Relaxed structures: In4P2AsSb

In In4P2AsSb, a fraction x of the In atoms was replaced by Al. Every composition used one cell of 8 atoms with 4 of these sites, and the atoms and the lattice relaxed.

In4P2AsSb (I-4), relaxed in AM05 (VASP):
{"group": "I-4", "cell": {"a": 6.109, "c": 12.159}, "sites": [["As", "2b", 0, 0, 0.5], ["In", "8g", 0.2278, 0.7395, 0.121], ["P", "2a", 0, 0, 0], ["P", "2c", 0, 0.5, 0.25], ["Sb", "2d", 0, 0.5, 0.75]]}

In4P2AsSb (I-4), relaxed in SOGGA (VASP):
{"group": "I-4", "cell": {"a": 6.073, "c": 12.086}, "sites": [["As", "2b", 0, 0, 0.5], ["In", "8g", 0.2273, 0.7392, 0.1209], ["P", "2a", 0, 0, 0], ["P", "2c", 0, 0.5, 0.25], ["Sb", "2d", 0, 0.5, 0.75]]}

AlIn3P2AsSb (P1), relaxed in PBEsol (our DFT code):
8
Lattice="-3.0212 3.0135 5.9729 2.9749 -2.9878 5.9367 3.0122 2.9789 -5.9599" pbc="T T T"
In 1.564 1.357 -1.463
In 1.363 4.416 1.44
Sb 2.9 0.085 3.028
P 0.06 2.929 3.047
Al 1.404 1.656 4.532
As 0.045 0.084 5.894
P 2.896 2.939 5.892
In 1.608 -1.436 7.383

AlIn3P2AsSb (P1), relaxed in r2SCAN (our DFT code):
8
Lattice="-3.0347 3.0265 6.0002 2.9863 -2.9998 5.9625 3.025 2.9901 -5.9868" pbc="T T T"
In 1.571 1.366 -1.468
In 1.37 4.435 1.447
Sb 2.911 0.086 3.041
P 0.062 2.939 3.065
Al 1.41 1.658 4.55
As 0.048 0.09 5.919
P 2.9 2.947 5.915
In 1.611 -1.44 7.416

Al2In2P2AsSb (P1), relaxed in PBEsol (our DFT code):
8
Lattice="-2.9117 2.9536 5.8337 2.9789 -2.9333 5.8573 2.9121 2.9337 -5.8235" pbc="T T T"
Al 1.546 1.333 -1.383
As 2.806 2.937 0.02
Al 1.333 4.36 1.411
Sb 2.96 -0.153 2.939
P 0.014 3.099 2.928
In 1.447 1.618 4.429
P -2.775 2.947 5.835
In 1.64 -1.381 7.278

Al2In2P2AsSb (P1), relaxed in r2SCAN (our DFT code):
8
Lattice="-2.9215 2.965 5.8497 2.9917 -2.9439 5.8744 2.9218 2.9442 -5.8391" pbc="T T T"
Al 1.55 1.341 -1.388
As 2.809 2.946 0.022
Al 1.343 4.376 1.418
Sb 2.972 -0.154 2.948
P 0.015 3.116 2.937
In 1.452 1.621 4.444
P -2.776 2.956 5.851
In 1.646 -1.387 7.298

Al2In2P2AsSb (P1), relaxed in AM05 (VASP):
8
Lattice="-2.9179 2.9594 5.8456 2.985 -2.9397 5.8695 2.9183 2.94 -5.8357" pbc="T T T"
Al 1.549 1.334 -1.386
As 2.813 2.944 0.02
Al 1.335 4.368 1.414
Sb 2.966 -0.15 2.945
P 0.014 3.104 2.934
In 1.451 1.622 4.438
P -2.782 2.953 5.847
In 1.643 -1.385 7.294

Al2In2P2AsSb (P1), relaxed in SOGGA (VASP):
8
Lattice="-2.9037 2.9459 5.8182 2.9717 -2.9257 5.8422 2.9042 2.9261 -5.808" pbc="T T T"
Al 1.544 1.326 -1.377
As 2.802 2.93 0.02
Al 1.327 4.347 1.405
Sb 2.953 -0.15 2.932
P 0.014 3.089 2.921
In 1.443 1.618 4.418
P -2.771 2.939 5.82
In 1.64 -1.376 7.259

Al3InP2AsSb (P1), relaxed in PBEsol (our DFT code):
8
Lattice="-2.8867 2.9202 5.7589 2.9082 -2.8785 5.7487 2.8794 2.8712 -5.7379" pbc="T T T"
Al 1.522 1.302 -1.378
As 2.816 2.957 -0.045
P 0.056 5.719 -0.037
Al 1.306 4.277 1.391
Sb 2.822 -0.067 2.941
P 0.075 2.983 2.95
Al 1.394 1.609 4.375
In 1.594 -1.357 7.15

Al3InP2AsSb (P1), relaxed in r2SCAN (our DFT code):
8
Lattice="-2.8935 2.9289 5.7768 2.9164 -2.885 5.7662 2.8859 2.8774 -5.7547" pbc="T T T"
Al 1.525 1.309 -1.383
As 2.819 2.967 -0.044
P 0.059 5.729 -0.039
Al 1.312 4.289 1.398
Sb 2.829 -0.067 2.95
P 0.078 2.993 2.963
Al 1.397 1.61 4.388
In 1.597 -1.359 7.171

Al4P2AsSb (I-4), relaxed in HSE06 (our DFT code):
{"group": "I-4", "cell": {"a": 5.701, "c": 11.352}, "sites": [["Al", "8g", 0.2257, 0.7379, 0.1204], ["As", "2b", 0, 0, 0.5], ["P", "2a", 0, 0, 0], ["P", "2c", 0, 0.5, 0.25], ["Sb", "2d", 0, 0.5, 0.75]]}

Al4P2AsSb (I-4), relaxed in AM05 (VASP):
{"group": "I-4", "cell": {"a": 5.705, "c": 11.354}, "sites": [["Al", "8g", 0.2249, 0.7375, 0.1202], ["As", "2b", 0, 0, 0.5], ["P", "2a", 0, 0, 0], ["P", "2c", 0, 0.5, 0.25], ["Sb", "2d", 0, 0.5, 0.75]]}

Al4P2AsSb (I-4), relaxed in SOGGA (VASP):
{"group": "I-4", "cell": {"a": 5.685, "c": 11.31}, "sites": [["Al", "8g", 0.2244, 0.7372, 0.1201], ["As", "2b", 0, 0, 0.5], ["P", "2a", 0, 0, 0], ["P", "2c", 0, 0.5, 0.25], ["Sb", "2d", 0, 0.5, 0.75]]}
